Computed properties of FeBi2HfO6 (P21/c)

The starting structure is a calculated one from the Alexandria database (agm004954124).

Structure relaxed by HSE06 in our DFT code. Relaxed separately: r2SCAN (our DFT code) and the machine-learned potential PET-OMat-S.

Computing times, on virtual CPUs of a shared AMD EPYC server
Method | k-points | One run
HSE06 (our DFT code) | 5×4×3 | 2.9 min on 8 CPUs
r2SCAN (our DFT code) | 5×4×3 | 76 s on 4 CPUs
TM (VASP) | 5×4×3 | not given
r2SCAN+rVV10 (our DFT code) | 5×4×3 | 60 s on 2 CPUs
PET-OMat-S | n/a | under 1 s on 1 CPU
PBEsol+DMFT (w2dynamics) | 6×6×4 | not given
One run is the wall time to compute the 20-atom cell from scratch, at fixed geometry with those k-points, plus any analysis of its bands, orbitals and charges, which differs between methods. DMFT's k-points and times are for primitive cells, which can have fewer atoms, and one run covers its bands and all the iterations of its loop.

Spin-orbit coupling is left out of the properties listed below, though the crystal holds Bi. Bulk FeBi2HfO6 was computed with parallel spins. At its relaxed geometry under PBEsol, one antiparallel start ends within 15 meV per magnetic atom, so the true order is left open.

The crystal is monoclinic (P21/c). Its primitive cell in extended XYZ format, in Å:
20
Lattice="5.5669 0 0.0007 0 6.0364 0 -5.4286 0 7.8247" pbc="T T T"
O -4.415 4.055 7.405
O 4.553 1.982 0.42
O 1.839 1.036 4.332
O -1.701 5 3.493
O -3.565 1.196 7.382
O 3.703 4.841 0.444
O 0.989 4.214 4.356
O -0.85 1.823 3.47
O -1.993 3.243 5.842
O 2.131 2.793 1.983
O -0.583 0.225 5.896
O 0.721 5.811 1.93
Fe -2.714 3.018 3.912
Fe 0 0 0
Hf 2.783 3.018 0
Hf 0.069 0 3.913
Bi -0.034 3.273 1.976
Bi 0.172 2.764 5.849
Bi 2.886 0.254 1.937
Bi -2.748 5.782 5.889

Property | Method and value
Band gap (eV) | HSE06 gives 2.89, r2SCAN gives 0.89
Formation energy (eV/atom) | HSE06 gives −1.890, r2SCAN gives −1.972
Spin moment per atom (μB) | HSE06 gives 0.40, r2SCAN gives 0.40
Volume per atom (Å³) | HSE06 gives 13.15, r2SCAN gives 13.11, PET-OMat-S gives 13.47

Local-orbital AM05 in the program SIESTA disagrees on the band gap, giving 0.00 eV. PBEsol in our DFT code disagrees on the band gap, giving 0.00 eV. Dynamical mean-field theory (PBEsol+DMFT in w2dynamics; U = 7.2 eV and J = 0.82 eV on Fe d; a static U of 8 eV on O p) describes the paramagnet at 600 K. Such results depend on U and J, and a gap is typically 0.6 eV off. The paramagnet is an insulator, whose states are 93% Fe d just below the gap and 2% just above. It has a gap of about 2.5 eV and unscreened d moments of up to 3.9 μB.

At 0 K, PBEsol in our DFT code finds no imaginary vibration at the zone centre.